Relaxed structures: Pb5Sn2Se2Te5

Hydrostatic pressure was applied to Pb5Sn2Se2Te5. The atoms and the lattice relaxed at each pressure.

Pb5Sn2Se2Te5 (R3m), relaxed in PBEsol (VASP):
{"group": "R3m", "cell": {"a": 4.455, "c": 76.393}, "sites": [["Pb", "3a", 0, 0, 0.0741], ["Pb", "3a", 0, 0, 0.2158], ["Pb", "3a", 0, 0, 0.4989], ["Pb", "3a", 0, 0, 0.6431], ["Pb", "3a", 0, 0, 0.9263], ["Se", "3a", 0, 0, 0.4294], ["Se", "3a", 0, 0, 0.571], ["Sn", "3a", 0, 0, 0.3585], ["Sn", "3a", 0, 0, 0.7833], ["Te", "3a", 0, 0, 0.0016], ["Te", "3a", 0, 0, 0.1403], ["Te", "3a", 0, 0, 0.2848], ["Te", "3a", 0, 0, 0.7155], ["Te", "3a", 0, 0, 0.8573]]}

Pb5Sn2Se2Te5 (R3m), at 1 GPa, relaxed in r2SCAN (VASP):
{"group": "R3m", "cell": {"a": 4.485, "c": 76.891}, "sites": [["Pb", "3a", 0, 0, 0.0735], ["Pb", "3a", 0, 0, 0.3568], ["Pb", "3a", 0, 0, 0.5009], ["Pb", "3a", 0, 0, 0.7841], ["Pb", "3a", 0, 0, 0.9259], ["Se", "3a", 0, 0, 0.4291], ["Se", "3a", 0, 0, 0.5708], ["Sn", "3a", 0, 0, 0.2166], ["Sn", "3a", 0, 0, 0.6414], ["Te", "3a", 0, 0, 0.1428], ["Te", "3a", 0, 0, 0.2847], ["Te", "3a", 0, 0, 0.7153], ["Te", "3a", 0, 0, 0.8597], ["Te", "3a", 0, 0, 0.9985]]}

Pb5Sn2Se2Te5 (R3m), at 1 GPa, relaxed in PBEsol (VASP):
{"group": "R3m", "cell": {"a": 4.426, "c": 75.855}, "sites": [["Pb", "3a", 0, 0, 0.0741], ["Pb", "3a", 0, 0, 0.2158], ["Pb", "3a", 0, 0, 0.4989], ["Pb", "3a", 0, 0, 0.6431], ["Pb", "3a", 0, 0, 0.9263], ["Se", "3a", 0, 0, 0.4294], ["Se", "3a", 0, 0, 0.5711], ["Sn", "3a", 0, 0, 0.3586], ["Sn", "3a", 0, 0, 0.7832], ["Te", "3a", 0, 0, 0.0017], ["Te", "3a", 0, 0, 0.1403], ["Te", "3a", 0, 0, 0.2848], ["Te", "3a", 0, 0, 0.7155], ["Te", "3a", 0, 0, 0.8573]]}

Pb5Sn2Se2Te5 (R3m), at 2 GPa, relaxed in r2SCAN (VASP):
{"group": "R3m", "cell": {"a": 4.456, "c": 76.344}, "sites": [["Pb", "3a", 0, 0, 0.0736], ["Pb", "3a", 0, 0, 0.3568], ["Pb", "3a", 0, 0, 0.5011], ["Pb", "3a", 0, 0, 0.7842], ["Pb", "3a", 0, 0, 0.9259], ["Se", "3a", 0, 0, 0.429], ["Se", "3a", 0, 0, 0.5706], ["Sn", "3a", 0, 0, 0.2167], ["Sn", "3a", 0, 0, 0.6414], ["Te", "3a", 0, 0, 0.1427], ["Te", "3a", 0, 0, 0.2846], ["Te", "3a", 0, 0, 0.7152], ["Te", "3a", 0, 0, 0.8597], ["Te", "3a", 0, 0, 0.9984]]}

Pb5Sn2Se2Te5 (R3m), at 2 GPa, relaxed in PBEsol (VASP):
{"group": "R3m", "cell": {"a": 4.399, "c": 75.392}, "sites": [["Pb", "3a", 0, 0, 0.0741], ["Pb", "3a", 0, 0, 0.2158], ["Pb", "3a", 0, 0, 0.4989], ["Pb", "3a", 0, 0, 0.6431], ["Pb", "3a", 0, 0, 0.9263], ["Se", "3a", 0, 0, 0.4294], ["Se", "3a", 0, 0, 0.5711], ["Sn", "3a", 0, 0, 0.3586], ["Sn", "3a", 0, 0, 0.7832], ["Te", "3a", 0, 0, 0.0017], ["Te", "3a", 0, 0, 0.1403], ["Te", "3a", 0, 0, 0.2848], ["Te", "3a", 0, 0, 0.7155], ["Te", "3a", 0, 0, 0.8573]]}

Pb5Sn2Se2Te5 (R3m), at 3 GPa, relaxed in r2SCAN (VASP):
{"group": "R3m", "cell": {"a": 4.43, "c": 75.894}, "sites": [["Pb", "3a", 0, 0, 0.0741], ["Pb", "3a", 0, 0, 0.2158], ["Pb", "3a", 0, 0, 0.4989], ["Pb", "3a", 0, 0, 0.6432], ["Pb", "3a", 0, 0, 0.9263], ["Se", "3a", 0, 0, 0.4294], ["Se", "3a", 0, 0, 0.571], ["Sn", "3a", 0, 0, 0.3586], ["Sn", "3a", 0, 0, 0.7833], ["Te", "3a", 0, 0, 0.0017], ["Te", "3a", 0, 0, 0.1403], ["Te", "3a", 0, 0, 0.2848], ["Te", "3a", 0, 0, 0.7155], ["Te", "3a", 0, 0, 0.8573]]}

Pb5Sn2Se2Te5 (R3m), at 3 GPa, relaxed in PBEsol (VASP):
{"group": "R3m", "cell": {"a": 4.374, "c": 74.952}, "sites": [["Pb", "3a", 0, 0, 0.0738], ["Pb", "3a", 0, 0, 0.3569], ["Pb", "3a", 0, 0, 0.5011], ["Pb", "3a", 0, 0, 0.7842], ["Pb", "3a", 0, 0, 0.9258], ["Se", "3a", 0, 0, 0.4289], ["Se", "3a", 0, 0, 0.5705], ["Sn", "3a", 0, 0, 0.2168], ["Sn", "3a", 0, 0, 0.6414], ["Te", "3a", 0, 0, 0.1427], ["Te", "3a", 0, 0, 0.2844], ["Te", "3a", 0, 0, 0.7152], ["Te", "3a", 0, 0, 0.8598], ["Te", "3a", 0, 0, 0.9983]]}
